Magnetic moments of Er4FeAl6Si6 (Im-3m)

The starting structure is that of Tb4FeGa6Ge6 (Im-3m), with Tb replaced by Er, Ge replaced by Si, and Ga replaced by Al.

Method
VASP relaxed the atoms and the lattice in PBE, with PBE PAW potentials (Al, Si, Fe_pv, Er_3), a 520 eV cutoff, Gaussian smearing of 0.1 eV and 5×5×5 k-points along the computed cell's own vectors. The spins are collinear and spin–orbit coupling is left out, so no moment has an orbital part. An atom's moment is the part within a sphere round it, so the atoms' moments needn't add up to the cell's.

Computing times, on virtual CPUs of a shared Intel Xeon server
Method | k-points | Work | Runs | Total CPU time
PBE (VASP) | 5×5×5 | 1 cell of 17 atoms, relaxed | 2 | 11 min
A total includes any relaxation, mostly from another method's geometry, and further runs for band edges, spin states, other properties or references, whose cells and meshes can differ.

The 4f electrons of Er are frozen in the core, as in Er³⁺, so no computed moment includes theirs. By Hund's rules the free ion has 9 μB, from spin and orbit together, and a crystal's field can lower that. The PBE formation energy is against the pure elements, each relaxed by the same method, and has no fitted corrections. In a test on known compounds, such values lay typically 0.05 eV per atom from measured enthalpies, and over 0.18 in one case of ten. It doesn't show whether the crystal is stable against other compounds.

Structure
The crystal is cubic, Im-3m (No. 229), with a = 8.348 Å. These and the sites are of the conventional cell, and the computed one has 17 atoms.

Element | Site | Position | Spin moment in PBE, without the 4f electrons of Er (μB)
Al | 12d | 0, 1/4, 1/2 | 0.00
Si | 12e | 0, 0, 0.2904 | 0.00
Fe | 2a | 0, 0, 0 | 0.00
Er | 8c | 1/4, 1/4, 1/4 | 0.00

Results
Property | Method and value
Net spin moment of the 17-atom cell, without the 4f electrons of Er | PBE gives 0.00 μB
Formation energy | PBE gives −0.448 eV/atom
Volume | PBE gives 17.11 Å³ per atom

In PBE the state given has no atom with a moment of 0.1 μB or more, and no gap or one of under 0.1 eV. Its spins started with sizes of 3 μB on Fe. The crystal was relaxed from a start with parallel spins. No antiparallel start was tried, and one might keep its moments. The relaxation kept the symmetry of the atoms and their starting spins. Any distortions of under 0.02 Å were then averaged out.